Relaxed structures: PbN3Cl

In PbN3Cl, one Cl atom in 6 was replaced by O or S. All runs used one cell of 30 atoms, in which the atoms and the lattice relaxed.

O substituting for Cl in PbN3Cl (P21/m), 1 in 6, relaxed in r2SCAN:
30
Lattice="5.4507 -4.1722 0.1152 -4.1265 0.0053 -7.6819 5.4546 8.3497 0.1039" pbc="T T T"
N -1.955 1.1 -6.559
N 0.428 5.199 -6.571
N -0.79 1.102 -6.51
N 0.39 1.101 -6.481
N 4.726 5.21 -6.455
N 5.917 5.197 -6.49
N 4.688 1.005 -6.383
N 3.571 5.223 -6.443
N 3.532 0.984 -6.34
Pb 1.72 -1.08 -5.702
Pb 1.813 7.338 -5.618
Pb 1.534 3.145 -5.195
Cl -0.708 -1.049 -4.229
Cl 4.786 3.171 -4.06
O 5.162 -1.034 -3.693
Cl 2.12 0.892 -3.407
Cl 2.106 5.314 -3.399
Cl 7.527 5.3 -3.363
Pb 4.853 -2.816 -2.331
Pb 4.905 0.75 -2.305
Pb 4.927 5.185 -1.868
N 3.203 3.188 -1.085
N 2.119 -1.102 -0.99
N 3.289 -1.058 -1.048
N 2.045 3.18 -1.024
N 8.675 3.082 -0.896
N 6.33 3.212 -0.885
N 7.509 3.151 -0.903
N 6.311 -1.02 -0.816
N 6.404 7.217 -0.792

O substituting for Cl in PbN3Cl (P21/m), 1 in 6, relaxed in PBEsol:
30
Lattice="5.4093 -4.0996 0.1243 -4.1088 0.0048 -7.6558 5.4109 8.2015 0.1149" pbc="T T T"
N -1.959 1.076 -6.509
N -0.787 1.082 -6.463
N 0.424 5.1 -6.541
N 0.397 1.085 -6.44
N 3.501 5.126 -6.385
N 4.664 5.115 -6.401
N 5.857 5.102 -6.441
N 3.477 0.967 -6.278
N 4.64 0.983 -6.334
Pb 1.723 -1.057 -5.661
Pb 1.81 7.201 -5.586
Pb 1.554 3.091 -5.171
Cl -0.711 -1.034 -4.2
Cl 4.735 3.112 -4.031
O 5.117 -1.011 -3.679
Cl 2.1 0.866 -3.388
Cl 2.095 5.232 -3.38
Cl 7.458 5.201 -3.334
Pb 4.807 -2.782 -2.307
Pb 4.864 0.767 -2.282
Pb 4.869 5.111 -1.854
N 3.262 -1.037 -1.057
N 3.19 3.122 -1.105
N 2.087 -1.076 -0.994
N 2.026 3.117 -1.029
N 8.614 3.033 -0.903
N 6.257 3.13 -0.894
N 7.44 3.084 -0.911
N 6.248 -1.006 -0.798
N 6.323 7.102 -0.778

O substituting for Cl in PbN3Cl (P21/m), 1 in 6, relaxed in r2SCAN+rVV10:
30
Lattice="5.4063 -4.1453 0.0928 -4.0675 0.0017 -7.511 5.4132 8.3 0.0857" pbc="T T T"
N 0.454 5.162 -6.461
N -1.915 1.09 -6.417
N -0.75 1.091 -6.389
N 0.431 1.086 -6.386
N 4.701 5.183 -6.361
N 5.891 5.174 -6.404
N 4.669 0.998 -6.283
N 3.544 5.191 -6.343
N 3.514 0.981 -6.229
Pb 1.756 -1.076 -5.581
Pb 1.836 7.292 -5.514
Pb 1.555 3.125 -5.13
Cl -0.696 -1.042 -4.148
Cl 4.747 3.144 -4.016
O 5.113 -1.023 -3.667
Cl 2.112 0.895 -3.325
Cl 2.114 5.278 -3.313
Cl 7.47 5.253 -3.284
Pb 4.822 -2.801 -2.278
Pb 4.877 0.762 -2.262
Pb 4.884 5.167 -1.822
N 3.206 3.143 -1.057
N 2.095 -1.067 -0.971
N 3.265 -1.035 -1.01
N 2.048 3.14 -1.001
N 0.922 -1.085 -0.896
N 7.452 3.116 -0.883
N 8.62 3.069 -0.885
N 6.273 3.158 -0.857
N 6.269 -1.023 -0.816

S substituting for Cl in PbN3Cl (P21/m), 1 in 6, spin-polarized, relaxed in r2SCAN:
30
Lattice="5.4109 -4.2259 0.0217 -3.96 0.0139 -7.5642 5.4116 8.4526 -0.0019" pbc="T T T"
N 0.572 1.07 -6.569
N 0.575 5.319 -6.639
N -1.772 1.043 -6.458
N -0.603 1.054 -6.5
N 3.644 1.066 -6.464
N 4.802 1.082 -6.526
N 4.823 5.286 -6.472
N 6.003 5.257 -6.525
N 3.658 5.318 -6.448
Pb 1.995 7.417 -5.625
Pb 1.849 3.21 -5.516
Pb 2.135 -1.075 -5.445
Cl -0.606 -1.039 -4.104
S 4.767 -1.023 -4.1
Cl 4.807 3.155 -4.119
Cl 2.073 1.072 -3.406
Cl 2.107 5.298 -3.415
Cl 7.464 5.27 -3.387
Pb 4.827 -3.018 -2.139
Pb 4.889 0.974 -2.132
Pb 4.857 5.29 -2.032
N 3.242 -1.032 -1.093
N 8.599 3.147 -1.066
N 2.056 3.17 -1.052
N 3.219 3.163 -1.092
N 2.077 -1.065 -1.016
N 6.285 -1.048 -0.958
N 7.436 3.162 -1.016
N 6.254 3.179 -0.94
N 6.315 7.358 -0.909

S substituting for Cl in PbN3Cl (P21/m), 1 in 6, spin-polarized, relaxed in PBEsol:
30
Lattice="5.3562 -4.1571 0.0195 -3.9275 0.0001 -7.5239 5.3697 8.3316 0.012" pbc="T T T"
N 0.585 5.239 -6.59
N -0.591 1.011 -6.45
N 0.588 1.028 -6.516
N 4.755 1.07 -6.468
N 5.965 5.195 -6.457
N -1.766 0.999 -6.413
N 3.59 1.052 -6.395
N 3.609 5.242 -6.379
N 4.781 5.218 -6.403
Pb 1.86 3.149 -5.48
Pb 2 7.3 -5.546
Pb 2.123 -1.07 -5.415
Cl -0.602 -1.031 -4.08
S 4.723 -1.025 -4.082
Cl 4.756 3.117 -4.09
Cl 2.054 1.054 -3.396
Cl 2.09 5.223 -3.393
Cl 7.394 5.189 -3.362
Pb 4.758 -3.007 -2.129
Pb 4.814 0.959 -2.126
Pb 4.785 5.209 -1.992
N 3.211 -1.023 -1.125
N 2.038 3.119 -1.059
N 3.207 3.124 -1.107
N 8.554 3.124 -1.074
N 2.04 -1.042 -1.04
N 6.209 -1.044 -0.961
N 7.384 3.141 -1.01
N 6.201 3.158 -0.921
N 6.233 7.273 -0.913

S substituting for Cl in PbN3Cl (P21/m), 1 in 6, spin-polarized, relaxed in r2SCAN+rVV10:
30
Lattice="5.3713 -4.2033 0.0053 -3.9143 0.0064 -7.42 5.3824 8.4207 -0.0109" pbc="T T T"
N 0.598 1.052 -6.479
N 0.594 5.295 -6.53
N -1.746 1.032 -6.361
N -0.579 1.041 -6.405
N 3.622 1.066 -6.376
N 4.781 1.081 -6.435
N 5.979 5.249 -6.45
N 3.634 5.294 -6.36
N 4.799 5.271 -6.388
Pb 2.001 7.38 -5.51
Pb 2.113 -1.068 -5.387
Pb 1.873 3.192 -5.441
Cl -0.6 -1.034 -4.054
Cl 4.776 3.144 -4.075
S 4.746 -1.024 -4.049
Cl 2.072 1.064 -3.337
Cl 7.428 5.248 -3.329
Cl 2.109 5.279 -3.339
Pb 4.803 -3.028 -2.073
Pb 4.863 0.971 -2.072
Pb 4.837 5.27 -1.983
N 3.225 -1.028 -1.06
N 3.222 3.145 -1.062
N 2.059 -1.051 -1.002
N 2.06 3.15 -1.016
N 7.403 3.16 -1.001
N 8.565 3.153 -1.05
N 6.249 -1.047 -0.929
N 6.22 3.168 -0.922
N 6.266 7.352 -0.92
